Relaxed structures: ZrNi2Si2

Biaxial strain was applied to ZrNi2Si2 in the (001) plane. Positive strain is tensile. The atoms and the rest of the lattice relaxed, so that the only stress is the imposed one.

ZrNi2Si2 (I4/mmm), relaxed in TM (VASP):
{"group": "I4/mmm", "cell": {"a": 3.727, "c": 9.659}, "sites": [["Ni", "4d", 0, 0.5, 0.25], ["Si", "4e", 0, 0, 0.3806], ["Zr", "2a", 0, 0, 0]]}

ZrNi2Si2 (I4/mmm), -1% biaxial strain in the (001) plane, relaxed in r2SCAN (our DFT code):
{"group": "I4/mmm", "cell": {"a": 3.713, "c": 9.739}, "sites": [["Ni", "4d", 0, 0.5, 0.25], ["Si", "4e", 0, 0, 0.3805], ["Zr", "2a", 0, 0, 0]]}

ZrNi2Si2 (I4/mmm), -1% biaxial strain in the (001) plane, relaxed in PBEsol (our DFT code):
{"group": "I4/mmm", "cell": {"a": 3.693, "c": 9.735}, "sites": [["Ni", "4d", 0, 0.5, 0.25], ["Si", "4e", 0, 0, 0.3811], ["Zr", "2a", 0, 0, 0]]}

ZrNi2Si2 (I4/mmm), -1% biaxial strain in the (001) plane, relaxed in TM (VASP):
{"group": "I4/mmm", "cell": {"a": 3.69, "c": 9.759}, "sites": [["Ni", "4d", 0, 0.5, 0.25], ["Si", "4e", 0, 0, 0.3818], ["Zr", "2a", 0, 0, 0]]}

ZrNi2Si2 (I4/mmm), -1% biaxial strain in the (001) plane, relaxed in HSE06 (our DFT code):
{"group": "I4/mmm", "cell": {"a": 3.721, "c": 9.654}, "sites": [["Ni", "4d", 0, 0.5, 0.25], ["Si", "4e", 0, 0, 0.3796], ["Zr", "2a", 0, 0, 0]]}

ZrNi2Si2 (I4/mmm), +1% biaxial strain in the (001) plane, relaxed in r2SCAN (our DFT code):
{"group": "I4/mmm", "cell": {"a": 3.788, "c": 9.547}, "sites": [["Ni", "4d", 0, 0.5, 0.25], ["Si", "4e", 0, 0, 0.3781], ["Zr", "2a", 0, 0, 0]]}

ZrNi2Si2 (I4/mmm), +1% biaxial strain in the (001) plane, relaxed in PBEsol (our DFT code):
{"group": "I4/mmm", "cell": {"a": 3.768, "c": 9.538}, "sites": [["Ni", "4d", 0, 0.5, 0.25], ["Si", "4e", 0, 0, 0.3786], ["Zr", "2a", 0, 0, 0]]}

ZrNi2Si2 (I4/mmm), +1% biaxial strain in the (001) plane, relaxed in TM (VASP):
{"group": "I4/mmm", "cell": {"a": 3.764, "c": 9.562}, "sites": [["Ni", "4d", 0, 0.5, 0.25], ["Si", "4e", 0, 0, 0.3794], ["Zr", "2a", 0, 0, 0]]}

ZrNi2Si2 (I4/mmm), +1% biaxial strain in the (001) plane, relaxed in HSE06 (our DFT code):
{"group": "I4/mmm", "cell": {"a": 3.797, "c": 9.45}, "sites": [["Ni", "4d", 0, 0.5, 0.25], ["Si", "4e", 0, 0, 0.3768], ["Zr", "2a", 0, 0, 0]]}

ZrNi2Si2 (I4/mmm), +2% biaxial strain in the (001) plane, relaxed in r2SCAN (our DFT code):
{"group": "I4/mmm", "cell": {"a": 3.826, "c": 9.45}, "sites": [["Ni", "4d", 0, 0.5, 0.25], ["Si", "4e", 0, 0, 0.3768], ["Zr", "2a", 0, 0, 0]]}

ZrNi2Si2 (I4/mmm), +2% biaxial strain in the (001) plane, relaxed in PBEsol (our DFT code):
{"group": "I4/mmm", "cell": {"a": 3.805, "c": 9.443}, "sites": [["Ni", "4d", 0, 0.5, 0.25], ["Si", "4e", 0, 0, 0.3773], ["Zr", "2a", 0, 0, 0]]}

ZrNi2Si2 (I4/mmm), +2% biaxial strain in the (001) plane, relaxed in TM (VASP):
{"group": "I4/mmm", "cell": {"a": 3.802, "c": 9.465}, "sites": [["Ni", "4d", 0, 0.5, 0.25], ["Si", "4e", 0, 0, 0.3781], ["Zr", "2a", 0, 0, 0]]}

ZrNi2Si2 (I4/mmm), +2% biaxial strain in the (001) plane, relaxed in HSE06 (our DFT code):
{"group": "I4/mmm", "cell": {"a": 3.834, "c": 9.35}, "sites": [["Ni", "4d", 0, 0.5, 0.25], ["Si", "4e", 0, 0, 0.3753], ["Zr", "2a", 0, 0, 0]]}

ZrNi2Si2 (I4/mmm), +2% biaxial strain in the (001) plane, other dimensions held, relaxed in r2SCAN (our DFT code):
{"group": "I4/mmm", "cell": {"a": 3.826, "c": 9.642}, "sites": [["Ni", "4d", 0, 0.5, 0.25], ["Si", "4e", 0, 0, 0.3777], ["Zr", "2a", 0, 0, 0]]}

ZrNi2Si2 (I4/mmm), +2% biaxial strain in the (001) plane, other dimensions held, relaxed in PBEsol (our DFT code):
{"group": "I4/mmm", "cell": {"a": 3.805, "c": 9.635}, "sites": [["Ni", "4d", 0, 0.5, 0.25], ["Si", "4e", 0, 0, 0.3782], ["Zr", "2a", 0, 0, 0]]}

ZrNi2Si2 (I4/mmm), +2% biaxial strain in the (001) plane, other dimensions held, relaxed in TM (VASP):
{"group": "I4/mmm", "cell": {"a": 3.802, "c": 9.659}, "sites": [["Ni", "4d", 0, 0.5, 0.25], ["Si", "4e", 0, 0, 0.379], ["Zr", "2a", 0, 0, 0]]}

ZrNi2Si2 (I4/mmm), +2% biaxial strain in the (001) plane, other dimensions held, relaxed in HSE06 (our DFT code):
{"group": "I4/mmm", "cell": {"a": 3.834, "c": 9.553}, "sites": [["Ni", "4d", 0, 0.5, 0.25], ["Si", "4e", 0, 0, 0.3764], ["Zr", "2a", 0, 0, 0]]}
